Trigonal Hf3ZrP4 from first principles

The starting structure is a calculated one from the Open Quantum Materials Database.

How was it computed?
We optimised the atoms and lattice with plane-wave r2SCAN in VASP, keeping the symmetry. For comparison we relaxed it with the machine-learned potential PET-OMAD-S and BEEF-vdW (VASP).

Computing times, on virtual CPUs of a shared Intel Xeon server
Method | k-points | One run
r2SCAN (VASP) | 13×13×3 | not given
r2SCAN (GPAW) | 13×13×3 | 2.4 min on 6 CPUs
BEEF-vdW (VASP) | 13×13×3 | not given
MS2 (GPAW) | 13×13×3 | 3.3 min on 4 CPUs
PET-OMAD-S | n/a | under 1 s on 1 CPU
One run is the wall time to compute the 8-atom cell from scratch, at fixed geometry with those k-points, plus any analysis of its bands, orbitals and charges, which differs between methods.

The formation energy's elemental references include orthorhombic P. BEEF-vdW is a GGA with nonlocal correlation for dispersion forces, fitted with surface chemistry in mind. The density of states is a broadened average over interpolated bands, and can be 20% or more from the value at the Fermi level itself.

Where are the atoms?
The crystal is trigonal (P3m1). Its primitive cell in fractional coordinates:
a, b, c = 3.672, 3.672, 12.393 Å; α, β, γ = 90°, 90°, 120°
P 0 0 0.6294
P 0.3333 0.6667 0.1336
P 0.6667 0.3333 0.3819
P 0.6667 0.3333 0.886
Zr 0.3333 0.6667 0.7671
Hf 0 0 0.0001
Hf 0 0 0.2663
Hf 0.3333 0.6667 0.4977

What does the calculation predict?
Property | Method and value
Formation energy (eV/atom) | r2SCAN gives −1.471, PET-OMAD-S gives −1.400, BEEF-vdW gives −1.303
Volume per atom (Å³) | r2SCAN gives 18.09, PET-OMAD-S gives 17.69, BEEF-vdW gives 18.19
Bulk modulus (GPa) | PET-OMAD-S gives 146
Density of states at E_F (states/eV per atom) | r2SCAN gives 0.27, BEEF-vdW gives 0.27

It has no band gap in r2SCAN, and the states at the Fermi level are mainly Hf d and Zr d.

What is known of its stability?
At 0 K, PET-OMAD-S finds no imaginary vibration in a supercell of 32 atoms.